Computed properties of In3Ga3SbP5 (P31m)

This crystal was derived from InGaSb2 (P3m1; itself made from InN by substitution) by replacing 83.3% of the Sb by P in an ordered pattern.

Method
We optimised the atoms and lattice with plane-wave PBEsol in VASP, keeping the symmetry. For comparison we relaxed it with the machine-learned potential PET-OMat-S+D3(BJ).

Computing times, on virtual CPUs of a shared server
Method | k-points | One run
PBEsol (VASP) | 4×4×4 | 2.7 min on 1 CPU
PET-OMat-S+D3(BJ) | n/a | under 1 s on 1 CPU
One run is the wall time to compute the 12-atom cell from scratch, at fixed geometry with those k-points, plus any analysis of its bands, orbitals and charges, which differs between methods.

The formation energy's elemental references include orthorhombic P.

Structure
data_In3Ga3SbP5
_symmetry_space_group_name_H-M 'P31m'
_symmetry_Int_Tables_number 157
_cell_length_a 7.034
_cell_length_b 7.034
_cell_length_c 6.702
_cell_angle_alpha 90
_cell_angle_beta 90
_cell_angle_gamma 120
loop_
_atom_site_label
_atom_site_fract_x
_atom_site_fract_y
_atom_site_fract_z
Ga1 0 0.3601 0.5097
In1 0.3333 0.6667 0.0106
In2 0 0 0.9715
P1 0 0.342 0.862
P2 0.3333 0.6667 0.3926
Sb1 0 0 0.3872

Stability
At 0 K, PET-OMat-S+D3(BJ) finds no imaginary vibration in a supercell of 24 atoms. Its PBEsol energy of mixing from InGaSb2 and InGaP2 in the P3m1 structure is −6 meV/atom.

Properties
Band gap (eV): PBEsol gives 0.75
Formation energy (eV/atom): PBEsol gives −0.234, PET-OMat-S+D3(BJ) gives −0.227
Volume per atom (Å³): PBEsol gives 23.93, PET-OMat-S+D3(BJ) gives 24.11
Bulk modulus (GPa): PET-OMat-S+D3(BJ) gives 66

In PBEsol the gap is direct in this ordered cell; the valence edge is mainly P p; the conduction edge is mainly Ga s and P s. Local-orbital revPBE+D3(BJ) in the program CP2K has no result, as it failed a test of convergence.